Relaxed structures: Si3C2Ge

In Si3C2Ge, every Si atom was replaced by Sn or Pb. Each began in the structure of Si3C2Ge, and the atoms and the lattice relaxed within its symmetry.

Si3C2Ge (P63mc), unstable to distortion according to a learned potential, relaxed in r2SCAN (VASP):
{"group": "P6_3mc", "cell": {"a": 3.235, "c": 17.308}, "sites": [["C", "2a", 0, 0, 0.3866], ["C", "2b", "1/3", "2/3", 0.0306], ["Ge", "2b", "1/3", "2/3", 0.7151], ["Si", "2a", 0, 0, 0.4973], ["Si", "2b", "1/3", "2/3", 0.14], ["Si", "2b", "1/3", "2/3", 0.8534]]}

Si3C2Ge (P63mc), unstable to distortion according to a learned potential, relaxed in PBEsol (VASP):
{"group": "P6_3mc", "cell": {"a": 3.203, "c": 17.497}, "sites": [["C", "2a", 0, 0, 0.3871], ["C", "2b", "1/3", "2/3", 0.0296], ["Ge", "2b", "1/3", "2/3", 0.7169], ["Si", "2a", 0, 0, 0.4969], ["Si", "2b", "1/3", "2/3", 0.1381], ["Si", "2b", "1/3", "2/3", 0.8545]]}

Si3C2Ge (P63mc), unstable to distortion according to a learned potential, relaxed in LDA (CP2K):
{"group": "P6_3mc", "cell": {"a": 3.177, "c": 17.321}, "sites": [["C", "2a", 0, 0, 0.387], ["C", "2b", "1/3", "2/3", 0.0301], ["Ge", "2b", "1/3", "2/3", 0.7163], ["Si", "2a", 0, 0, 0.4969], ["Si", "2b", "1/3", "2/3", 0.1386], ["Si", "2b", "1/3", "2/3", 0.854]]}

Sn3C2Ge (P63mc), relaxed in r2SCAN (VASP):
{"group": "P6_3mc", "cell": {"a": 3.784, "c": 19.192}, "sites": [["C", "2a", 0, 0, 0.3833], ["C", "2b", "1/3", "2/3", 0.0328], ["Ge", "2b", "1/3", "2/3", 0.7119], ["Sn", "2a", 0, 0, 0.4987], ["Sn", "2b", "1/3", "2/3", 0.1473], ["Sn", "2b", "1/3", "2/3", 0.8491]]}

Sn3C2Ge (P63mc), relaxed in PBEsol (VASP):
{"group": "P6_3mc", "cell": {"a": 3.76, "c": 19.18}, "sites": [["C", "2a", 0, 0, 0.3834], ["C", "2b", "1/3", "2/3", 0.0323], ["Ge", "2b", "1/3", "2/3", 0.7125], ["Sn", "2a", 0, 0, 0.4986], ["Sn", "2b", "1/3", "2/3", 0.1466], ["Sn", "2b", "1/3", "2/3", 0.8496]]}

Sn3C2Ge (P63mc), relaxed in LDA (CP2K):
{"group": "P6_3mc", "cell": {"a": 3.706, "c": 18.856}, "sites": [["C", "2a", 0, 0, 0.3834], ["C", "2b", "1/3", "2/3", 0.033], ["Ge", "2b", "1/3", "2/3", 0.7117], ["Sn", "2a", 0, 0, 0.4986], ["Sn", "2b", "1/3", "2/3", 0.1476], ["Sn", "2b", "1/3", "2/3", 0.8488]]}

Pb3C2Ge (P63mc), unstable to distortion according to a learned potential, relaxed in r2SCAN (VASP):
{"group": "P6_3mc", "cell": {"a": 3.963, "c": 20.139}, "sites": [["C", "2a", 0, 0, 0.3823], ["C", "2b", "1/3", "2/3", 0.0335], ["Ge", "2b", "1/3", "2/3", 0.7122], ["Pb", "2a", 0, 0, 0.4988], ["Pb", "2b", "1/3", "2/3", 0.1467], ["Pb", "2b", "1/3", "2/3", 0.8496]]}

Pb3C2Ge (P63mc), unstable to distortion according to a learned potential, relaxed in PBEsol (VASP):
{"group": "P6_3mc", "cell": {"a": 3.908, "c": 20.32}, "sites": [["C", "2a", 0, 0, 0.3832], ["C", "2b", "1/3", "2/3", 0.0331], ["Ge", "2b", "1/3", "2/3", 0.7138], ["Pb", "2a", 0, 0, 0.4981], ["Pb", "2b", "1/3", "2/3", 0.1445], ["Pb", "2b", "1/3", "2/3", 0.8504]]}

Pb3C2Ge (P63mc), unstable to distortion according to a learned potential, relaxed in LDA (CP2K):
{"group": "P6_3mc", "cell": {"a": 3.842, "c": 19.486}, "sites": [["C", "2a", 0, 0, 0.3826], ["C", "2b", "1/3", "2/3", 0.0341], ["Ge", "2b", "1/3", "2/3", 0.7113], ["Pb", "2a", 0, 0, 0.4986], ["Pb", "2b", "1/3", "2/3", 0.1486], ["Pb", "2b", "1/3", "2/3", 0.8479]]}
